Relaxed structures: SrLa2Ni9

One point defect at a time was put into SrLa2Ni9: Ni vacancy (site 2 of 3); Sr-on-La antisite. The perfect cell has 36 atoms. Its lattice was held, and the atoms relaxed.

SrLa2Ni9 (R-3m), spin-polarized, relaxed in PBEsol:
{"group": "R-3m", "cell": {"a": 5.005, "c": 24.375}, "sites": [["La", "6c", 0, 0, 0.1376], ["Ni", "3b", 0, 0, 0.5], ["Ni", "6c", 0, 0, 0.3322], ["Ni", "18h", 0.0011, 0.5005, 0.0807], ["Sr", "3a", 0, 0, 0]]}

SrLa2Ni9 (R-3m), spin-polarized, relaxed in r2SCAN (doubtful):
{"group": "R-3m", "cell": {"a": 5.05, "c": 24.597}, "sites": [["La", "6c", 0, 0, 0.1371], ["Ni", "3b", 0, 0, 0.5], ["Ni", "6c", 0, 0, 0.332], ["Ni", "18h", 0.0015, 0.5008, 0.0798], ["Sr", "3a", 0, 0, 0]]}

A neutral Ni vacancy (site 2 of 3) in SrLa2Ni9 (R-3m), 36-atom cell, spin-polarized, relaxed in PBEsol:
35
Lattice="2.5024 1.4447 8.1249 -7.5071 -4.3342 0 7.5071 -4.3342 0" pbc="T T T"
Ni -2.505 -6.97 0.025
Ni -5.223 -3.015 0.025
Ni 0.218 -3.018 0.025
Sr -0.243 -0.141 0.005
Ni -1.243 -6.471 1.971
Ni 1.219 -6.511 1.972
Ni -5.03 -4.357 1.972
Ni 0.021 -4.353 1.971
Ni 5.004 -4.305 2.035
Ni -3.785 -2.186 2.031
Ni -1.227 -2.182 2.035
Ni 1.281 -2.175 1.971
Ni 3.748 -2.139 1.971
La -2.503 -4.343 3.342
La 2.494 -4.33 3.342
La 0.007 0.004 3.357
Ni 0 -5.752 4.067
Ni -2.525 -1.458 4.06
Ni 2.526 -1.458 4.067
La -5.01 -2.892 4.767
La -0.003 -2.877 4.764
La 5.014 -2.898 4.764
Ni 7.51 -2.867 6.107
Ni -1.268 -0.732 6.101
Ni 1.272 -0.731 6.107
Ni 3.736 -5.073 6.151
Ni -1.243 -5.035 6.153
Ni 1.245 -5.032 6.155
Ni -2.525 -2.896 6.151
Ni 2.525 -2.893 6.153
Ni 3.771 -0.74 6.155
Ni -2.499 -4.336 8.097
Ni 2.502 -4.33 8.097
Sr 5.252 -3.033 8.122
Sr -0.001 -2.604 8.122

A neutral Ni vacancy (site 2 of 3) in SrLa2Ni9 (R-3m), 36-atom cell, spin-polarized, relaxed in r2SCAN (doubtful):
35
Lattice="2.5249 1.4578 8.1989 -7.5748 -4.3733 0 7.5748 -4.3733 0" pbc="T T T"
Ni -2.528 -7.026 0.033
Ni -5.275 -3.046 0.033
Ni 0.226 -3.05 0.033
Sr -0.272 -0.157 0.003
Ni 1.228 -6.568 1.968
Ni -1.253 -6.526 1.967
Ni -5.074 -4.399 1.968
Ni 0.023 -4.395 1.968
Ni 1.296 -2.196 1.967
Ni 3.78 -2.156 1.968
Ni 5.047 -4.343 2.067
Ni -3.82 -2.206 2.061
Ni -1.238 -2.204 2.067
La -2.525 -4.392 3.364
La 2.509 -4.364 3.364
La 0.014 0.008 3.368
Ni 0 -5.797 4.102
Ni -2.553 -1.474 4.101
Ni 2.555 -1.475 4.102
La -5.053 -2.917 4.823
La -0.001 -2.907 4.82
La 5.056 -2.921 4.82
Ni 7.576 -2.892 6.147
Ni -1.281 -0.739 6.14
Ni 1.284 -0.74 6.147
Ni -1.252 -5.076 6.232
Ni 1.254 -5.077 6.234
Ni 3.77 -5.122 6.229
Ni -2.551 -2.921 6.229
Ni 2.553 -2.919 6.232
Ni 3.805 -0.749 6.234
Ni -2.522 -4.376 8.163
Ni 2.524 -4.37 8.163
Sr 5.322 -3.073 8.196
Sr -0.001 -2.601 8.196

A neutral Sr-on-La antisite in SrLa2Ni9 (R-3m), 36-atom cell, spin-polarized, relaxed in PBEsol:
36
Lattice="2.5024 1.4447 8.1249 -7.5071 -4.3342 0 7.5071 -4.3342 0" pbc="T T T"
Ni -5.011 -2.893 0.027
Ni 0.002 -2.885 0.027
Ni 5.01 -2.89 0.027
Sr -0.001 0 0.048
Ni -1.26 -6.466 1.956
Ni 1.26 -6.467 1.957
Ni -4.971 -4.344 1.957
Ni 0 -4.334 1.957
Ni 4.971 -4.343 1.956
Ni -3.755 -2.168 1.958
Ni -1.275 -2.192 1.956
Ni 1.277 -2.192 1.956
Ni 3.754 -2.167 1.957
La -2.505 -4.333 3.355
La 2.502 -4.337 3.355
Sr 0.002 0.001 3.373
Ni 0 -5.751 4.062
Ni -2.526 -1.459 4.061
Ni 2.527 -1.458 4.062
La -5.02 -2.898 4.78
La 0 -2.873 4.76
La 5.019 -2.898 4.76
Ni -1.246 -5.056 6.158
Ni 1.247 -5.057 6.162
Ni 3.755 -5.062 6.161
Ni -2.507 -2.886 6.161
Ni 2.506 -2.886 6.158
Ni 7.508 -2.879 6.173
Ni -1.261 -0.728 6.169
Ni 1.261 -0.727 6.173
Ni 3.752 -0.726 6.162
Ni -2.503 -4.332 8.095
Ni 2.503 -4.336 8.095
Sr 0 -2.89 8.117
Sr 5.005 -2.889 8.117
Ni -0.001 0 8.099

A neutral Sr-on-La antisite in SrLa2Ni9 (R-3m), 36-atom cell, spin-polarized, relaxed in r2SCAN (doubtful):
36
Lattice="2.5249 1.4578 8.1989 -7.5748 -4.3733 0 7.5748 -4.3733 0" pbc="T T T"
Ni -5.056 -2.919 0.036
Ni 0.003 -2.912 0.036
Ni 5.054 -2.915 0.036
Sr -0.001 0 0.051
Ni -1.268 -6.522 1.953
Ni 1.268 -6.524 1.953
Ni -5.016 -4.387 1.953
Ni 0 -4.375 1.955
Ni 5.015 -4.386 1.953
Ni -3.788 -2.187 1.957
Ni -1.291 -2.21 1.953
Ni 1.292 -2.21 1.953
Ni 3.786 -2.186 1.955
La -2.528 -4.371 3.376
La 2.525 -4.377 3.376
Sr 0.003 0.002 3.399
Ni 0 -5.798 4.099
Ni -2.553 -1.474 4.098
Ni 2.553 -1.474 4.099
La -5.066 -2.925 4.837
La 0 -2.898 4.813
La 5.065 -2.924 4.813
Ni -1.255 -5.102 6.233
Ni 1.256 -5.104 6.238
Ni 3.791 -5.11 6.237
Ni -2.53 -2.909 6.237
Ni 2.529 -2.909 6.233
Ni 7.576 -2.902 6.249
Ni -1.275 -0.736 6.243
Ni 1.275 -0.735 6.249
Ni 3.783 -0.734 6.238
Ni -2.525 -4.372 8.161
Ni 2.526 -4.374 8.161
Sr 0 -2.915 8.19
Sr 5.05 -2.915 8.19
Ni -0.001 -0.001 8.164
